Relaxed structures: Bi2RuFeO6

Biaxial strain was applied to Bi2RuFeO6 in the (0001) plane. Positive strain is tensile. The atoms and the rest of the lattice relaxed, so that the only stress is the imposed one.

Bi2RuFeO6 (R3), -2.4% biaxial strain in the (0001) plane, spin-polarized, not the ground state, relaxed in PBE:
{"group": "R3", "cell": {"a": 5.527, "c": 14.383}, "sites": [["Bi", "3a", 0, 0, 0.0014], ["Bi", "3a", 0, 0, 0.4955], ["Fe", "3a", 0, 0, 0.2225], ["O", "9b", 0.0927, 0.7429, 0.7862], ["O", "9b", 0.0969, 0.3488, 0.2879], ["Ru", "3a", 0, 0, 0.7122]]}

Bi2RuFeO6 (R3), -1.2% biaxial strain in the (0001) plane, spin-polarized, not the ground state, relaxed in PBE:
{"group": "R3", "cell": {"a": 5.595, "c": 14.116}, "sites": [["Bi", "3a", 0, 0, 0], ["Bi", "3a", 0, 0, 0.5056], ["Fe", "3a", 0, 0, 0.7763], ["O", "9b", 0.016, 0.4296, 0.045], ["O", "9b", 0.018, 0.5927, 0.5474], ["Ru", "3a", 0, 0, 0.2868]]}

Bi2RuFeO6 (R3), +1.2% biaxial strain in the (0001) plane, spin-polarized, not the ground state, relaxed in PBE:
{"group": "R3", "cell": {"a": 5.731, "c": 13.613}, "sites": [["Bi", "3a", 0, 0, 0.0029], ["Bi", "3a", 0, 0, 0.5078], ["Fe", "3a", 0, 0, 0.7738], ["O", "9b", 0.0163, 0.4276, 0.0442], ["O", "9b", 0.0194, 0.5959, 0.5479], ["Ru", "3a", 0, 0, 0.2854]]}

Bi2RuFeO6 (R3), +2.4% biaxial strain in the (0001) plane, spin-polarized, not the ground state, relaxed in PBE:
{"group": "R3", "cell": {"a": 5.799, "c": 13.386}, "sites": [["Bi", "3a", 0, 0, 0.0041], ["Bi", "3a", 0, 0, 0.5086], ["Fe", "3a", 0, 0, 0.7727], ["O", "9b", 0.0164, 0.4264, 0.0439], ["O", "9b", 0.0192, 0.5967, 0.5481], ["Ru", "3a", 0, 0, 0.2848]]}

Bi2RuFeO6 (R3), +2.4% biaxial strain in the (0001) plane, other dimensions held, spin-polarized, not the ground state, relaxed in PBE:
{"group": "R3", "cell": {"a": 5.799, "c": 13.86}, "sites": [["Bi", "3a", 0, 0, 0.5041], ["Bi", "3a", 0, 0, 0.9969], ["Fe", "3a", 0, 0, 0.7704], ["O", "9b", 0.016, 0.5924, 0.5498], ["O", "9b", 0.018, 0.4319, 0.0459], ["Ru", "3a", 0, 0, 0.2874]]}
